Crystal record: YInN2 (Pmmm)

This crystal was modelled from YScN2 (Pmmm; itself made from ScN by substitution) by replacing Sc by In.

Method
We optimised the atoms and lattice with plane-wave r2SCAN in VASP, keeping the symmetry. We then ran the hybrid HSE06 (VASP) on the result. For comparison we relaxed it with PBEsol (VASP) and the machine-learned potential SevenNet-l3i5.

Computing times, on virtual CPUs of a shared Intel Xeon server
Method | k-points | One run
r2SCAN (VASP) | 8×6×3 | 4.4 min on 2 CPUs
PBEsol (VASP) | 8×6×3 | 2.7 min on 2 CPUs
HSE06 (VASP) | 5×3×2 | 10 min on 16 CPUs
SevenNet-l3i5 | n/a | under 1 s on 1 CPU
One run is the wall time to compute the 12-atom cell from scratch, at fixed geometry with those k-points, plus any analysis of its bands, orbitals and charges, which differs between methods. Semilocal runs correct the energies, forces and stresses of HSE06 (VASP) for a coarse k-mesh, and a single run's time leaves them out.

The HSE06 k-mesh is coarse, which can put its gap about 0.05 eV off.

Structure
The crystal is orthorhombic, Pmmm (No. 47), with a = 3.392 Å, b = 4.832 Å, c = 10.009 Å. Its sites are N 1e (0, 1/2, 0), 2s (1/2, 0, 0.1697), 2r (0, 1/2, 0.3410), 1d (1/2, 0, 1/2); In 2q (0, 0, 0.3366), 1h (1/2, 1/2, 1/2); Y 2t (1/2, 1/2, 0.1759), 1a (0, 0, 0). Y has 6 N at 2.37 to 2.44 Å; In has 6 N at 2.33 to 2.42 Å.

Properties
Band gap (eV): r2SCAN gives 1.23, HSE06 gives 1.79, PBEsol gives 0.81
Formation energy (eV/atom): r2SCAN gives −0.989, PBEsol gives −0.877, SevenNet-l3i5 gives −0.738
Volume per atom (Å³): r2SCAN gives 13.67, PBEsol gives 13.44, SevenNet-l3i5 gives 14.00
Bulk modulus (GPa): r2SCAN gives 174, PBEsol gives 172, SevenNet-l3i5 gives 158
Harmonic-mean electron mass (m_e): r2SCAN gives 0.182, HSE06 gives 0.185, PBEsol gives 0.158
Shear modulus (GPa): r2SCAN gives 101, PBEsol gives 99, SevenNet-l3i5 gives 80

In r2SCAN the gap is indirect; the valence edge is mainly N p; the conduction edge is mainly In s and N s.

Stability
At 0 K, PBEsol finds no imaginary vibration at the zone centre.